NbCu (P63/mmc)

The starting structure is that of SnCu (P6_3/mmc), with Sn replaced by Nb.

How was it computed?
The geometry is from PBEsol (Quantum ESPRESSO, 50 Ry cutoff) under symmetry constraints. Values from the machine-learned potential MACE-MPA-0 follow a separate relaxation.

Computing times, on virtual CPUs of a shared server
Method | k-points | One run
PBEsol (Quantum ESPRESSO) | 10×10×8 | 2.1 min on 2 CPUs
MACE-MPA-0 | n/a | under 1 s on 1 CPU
One run is the wall time to compute the 4-atom cell from scratch, at fixed geometry with those k-points, plus any analysis of its bands, orbitals and charges, which differs between methods.

The density of states is a broadened average over interpolated bands, and can be 20% or more from the value at the Fermi level itself. The orbitals' densities at the program's own Fermi level add up to more than the PBEsol density of states. Two such values in three are over 10% too low, and some by half. The Fermi velocity is from interpolated bands, which at times puts it 10 to 20% too low.

Where are the atoms?
data_NbCu
_symmetry_space_group_name_H-M 'P63/mmc'
_symmetry_Int_Tables_number 194
_cell_length_a 3.975
_cell_length_b 3.975
_cell_length_c 4.661
_cell_angle_alpha 90
_cell_angle_beta 90
_cell_angle_gamma 120
loop_
_atom_site_label
_atom_site_fract_x
_atom_site_fract_y
_atom_site_fract_z
Cu1 0 0 0
Nb1 0.3333 0.6667 0.25

What does the calculation predict?
Property | PBEsol | MACE-MPA-0
Formation energy (eV/atom) | 0.581 | 0.602
Volume per atom (Å³) | 15.95 | 16.85
Density of states at E_F (states/eV per atom) | 0.60 | n/a
Mean Fermi velocity (10⁵ m/s) | 2.8 | n/a

It has no band gap in PBEsol, and the states at the Fermi level are mainly Nb d.

What is known of its stability?
At 0 K, MACE-MPA-0 finds it unstable against strain. In PBEsol it is unstable against its elements.